Relaxed structures: In2TeSe

Sheets with different numbers of layers were taken from layered In2TeSe, stacked as in the bulk. Each sheet stands free in vacuum, and its atoms and in-plane lattice relaxed.

In2TeSe (Cm), relaxed in PBE+D3(BJ) (VASP):
{"group": "Cm", "cell": {"a": 17.224, "b": 4.195, "c": 13.028, "beta": 124.47}, "sites": [["In", "2a", 0.0005, 0, 0.9992], ["In", "2a", 0.0179, 0.5, 0.363], ["In", "2a", 0.1703, 0.5, 0.342], ["In", "2a", 0.1815, 0, 0.6981], ["In", "2a", 0.3303, 0, 0.6695], ["In", "2a", 0.3562, 0.5, 0.0371], ["Se", "2a", 0.0069, 0.5, 0.8739], ["Se", "2a", 0.3444, 0.5, 0.5515], ["Se", "2a", 0.4004, 0.5, 0.2689], ["Te", "2a", 0.0471, 0.5, 0.6001], ["Te", "2a", 0.1917, 0, 0.2123], ["Te", "2a", 0.2221, 0, 0.9422]]}

A sheet of In2TeSe (Cm), 1 layer, relaxed in PBE+D3(BJ) (VASP):
12
Lattice="10.9926 0.002 0 -0.7966 4.1064 0 0 0 18.7911" pbc="T T F"
Te 2.395 0.465 6.479
Se 9.39 1.822 6.757
Se 5.587 3.214 6.794
In 10.177 4.105 7.946
In 3.219 2.755 7.957
In 7.096 1.377 8.051
In 0.072 0.014 10.736
In 3.126 2.737 10.747
In 7.095 1.376 10.846
Se 2.389 0.463 11.963
Te 9.521 1.847 12.257
Te 5.461 3.19 12.298

A sheet of In2TeSe (Cm), 2 layers, relaxed in PBE+D3(BJ) (VASP):
24
Lattice="10.9991 -0.0012 0 -0.7983 4.1151 0 0 0 27.3461" pbc="T T F"
Te 2.399 0.465 6.478
Se 9.403 1.824 6.769
Se 5.588 3.219 6.778
In 3.224 2.76 7.949
In 7.092 1.376 8.036
In 10.19 4.112 7.952
In 0.08 0.016 10.742
In 3.13 2.742 10.739
In 7.075 1.373 10.826
Se 2.404 0.466 11.96
Te 9.504 1.844 12.228
Te 5.464 3.195 12.283
Te 1.049 2.338 15.054
Se 8.024 3.692 15.315
Se 5.014 0.973 15.362
In 2.651 0.514 16.535
In 9.619 1.866 16.494
In 5.726 3.246 16.612
In 2.555 0.496 19.322
In 9.703 1.882 19.286
In 5.728 3.246 19.406
Se 1.015 2.332 20.527
Te 8.161 3.718 20.805
Te 4.899 0.95 20.861
